Relaxed structures: B2NP

In B2NP, every P atom was replaced by As or Sb. Each began in the structure of B2NP, and the atoms and the lattice relaxed within its symmetry.

B2NAs (P-6m2), unstable to distortion according to a learned potential, relaxed in rev-vdW-DF2 (VASP):
{"group": "P-6m2", "cell": {"a": 3.055, "c": 6.627}, "sites": [["As", "1c", "1/3", "2/3", 0], ["B", "1e", "2/3", "1/3", 0], ["B", "1f", "2/3", "1/3", 0.5], ["N", "1b", 0, 0, 0.5]]}
